GdPd2Ga2Si (Cmmm)

GdPd2Ga2Si was modelled from GdPd2Al3 (P6/mmm) by replacing Al by Ga, then replacing 33.3% of the Ga by Si in an ordered pattern.

Method
We optimised the atoms and lattice with plane-wave PBEsol in our DFT code, keeping the symmetry. We then ran optB88-vdW+U (VASP; U = 6 eV on Gd f) on the result. For comparison we relaxed it with the hybrid HSE06 (our DFT code).

Computing times, on virtual CPUs of a shared Intel Xeon server
Method | k-points | One run
PBEsol (our DFT code) | 8×8×9 | 3.7 min on 1 CPU
optB88-vdW+U (VASP) | 8×8×9 | not given
r2SCAN (our DFT code) | 8×8×9 | 2.2 min on 2 CPUs
HSE06 (our DFT code) | 7×7×7 | 2.5 min on 8 CPUs
One run is the wall time to compute the 6-atom cell from scratch, at fixed geometry with those k-points, plus any analysis of its bands, orbitals and charges, which differs between methods.

PBEsol: Without U the 4f levels lie too near the Fermi level. HSE06: An open 4f shell can settle in one of several states, which need not be the lowest. optB88-vdW+U: An open 4f shell can settle in one of several states. HSE06 tends to make a metal's bands too wide and its moments too large, so a GGA is often nearer to measurement. Bulk GdPd2Ga2Si was computed with parallel spins. At its relaxed geometry under PBEsol, the lower of two antiparallel starts ends within 15 meV per magnetic atom, so the true order is left open.

Structure
The crystal is orthorhombic (Cmmm). Its primitive cell in extended XYZ format, in Å:
6
Lattice="5.3417 0 0 -2.6708 4.5328 0 0 0 4.1447" pbc="T T T"
Si 2.671 0 2.072
Ga 1.335 2.266 2.072
Ga -1.335 2.266 2.072
Pd 0 3.079 0
Pd 2.671 1.454 0
Gd 0 0 0

Properties
Method | Formation energy (eV/atom) | Spin moment per atom (μB) | Volume per atom (Å³) | Bulk modulus (GPa)
PBEsol | −0.775 | 1.16 | 16.73 | 131
HSE06 | −0.840 | 1.18 | 17.09 | 128
optB88-vdW+U | n/a | 1.18 | n/a | n/a

It has no band gap in PBEsol. It has none in HSE06 either.

Stability
At 0 K, PBEsol finds no imaginary vibration at the zone centre. Its PBEsol energy of mixing from GdPd2Ga3 and GdPd2Si3 in the P6/mmm structure is −22 meV/atom.